Orthorhombic BaCuO2 from first principles

BaCuO2 was derived from BaCuO2 (Cmcm) by relaxing it anew from a structure of space group Pmma.

How was it computed?
r2SCAN: meta-GGA DFT (VASP), gave the structure
PBEsol: plane-wave DFT (VASP), relaxed for itself
LDA+U: plane-wave DFT (GPAW; U = 5.0 eV on Cu 3d), at the r2SCAN geometry

Computing times, on virtual CPUs of a shared Intel Xeon server
Method | k-points | One run
r2SCAN (VASP) | 6×10×6 | not given
r2SCAN (GPAW) | 6×10×6 | 8.3 min on 8 CPUs
PBEsol (VASP) | 6×10×6 | not given
LDA+U (GPAW) | 6×10×6 | 5.7 min on 8 CPUs
r2SCAN+rVV10 (VASP) | 6×10×6 | not given
HSE06 (VASP) | 4×6×4 | not given
One run is the wall time to compute the 8-atom cell from scratch, at fixed geometry with those k-points, plus any analysis of its bands, orbitals and charges, which differs between methods.

r2SCAN tends to overstate a metal's moments. The density of states is a broadened average over interpolated bands, and can be 20% or more from the value at the Fermi level itself. The spins were started parallel, and another order may lie lower.

Where are the atoms?
The crystal is orthorhombic (Pmma). Its primitive cell in extended XYZ format, in Å:
8
Lattice="5.8693 0 0 0 3.6977 0 0 0 5.8491" pbc="T T T"
O 1.467 1.849 4.805
O 2.935 0 2.925
O 4.402 1.849 1.044
O 0 0 2.925
Cu 1.467 0 4.297
Cu 4.402 0 1.552
Ba 1.467 1.849 1.616
Ba 4.402 1.849 4.233

What does the calculation predict?
Formation energy (eV/atom): r2SCAN gives −1.803
Spin moment per atom (μB): r2SCAN gives 0.25, PBEsol gives 0.08, LDA+U gives 0.24
Volume per atom (Å³): r2SCAN gives 15.87
Density of states at E_F (states/eV per atom): r2SCAN gives 0.30, PBEsol gives 0.66, LDA+U gives 0.18

It has no band gap in r2SCAN, and the states at the Fermi level are mainly Cu d and O p.

What is known of its stability?
At 0 K, the machine-learned potential MACE-MPA-0 finds no imaginary vibration in a supercell of 64 atoms. In r2SCAN another structure, of space group Cmcm, lies 81 meV/atom lower.